Relaxed structures: ZnS

Biaxial strain was applied to ZnS in the (110) plane. Positive strain is tensile. The atoms and the rest of the lattice relaxed, so that the only stress is the imposed one.

ZnS (F-43m), -1.5% biaxial strain in the (110) plane, relaxed in PBEsol (VASP):
{"group": "Imm2", "cell": {"a": 3.732, "b": 3.834, "c": 5.278}, "sites": [["S", "2b", 0, 0.5, 0.7526], ["Zn", "2a", 0, 0, 0.9974]]}

ZnS (F-43m), -0.75% biaxial strain in the (110) plane, relaxed in PBEsol (VASP):
{"group": "Imm2", "cell": {"a": 3.761, "b": 3.811, "c": 5.319}, "sites": [["S", "2b", 0, 0.5, 0.2487], ["Zn", "2a", 0, 0, 0.0013]]}

ZnS (F-43m), +0.75% biaxial strain in the (110) plane, relaxed in PBEsol (VASP):
{"group": "Imm2", "cell": {"a": 3.768, "b": 3.818, "c": 5.399}, "sites": [["S", "2b", 0, 0.5, 0.7512], ["Zn", "2a", 0, 0, 0.9988]]}

ZnS (F-43m), +1.5% biaxial strain in the (110) plane, relaxed in PBEsol (VASP) (doubtful):
{"group": "Imm2", "cell": {"a": 3.748, "b": 3.846, "c": 5.439}, "sites": [["S", "2b", 0, 0.5, 0.7522], ["Zn", "2a", 0, 0, 0.9978]]}

ZnS (F-43m), +1.5% biaxial strain in the (110) plane, other dimensions held, relaxed in PBEsol (VASP):
{"group": "Imm2", "cell": {"a": 3.789, "b": 3.846, "c": 5.439}, "sites": [["S", "2b", 0, 0.5, 0.7512], ["Zn", "2a", 0, 0, 0.9988]]}
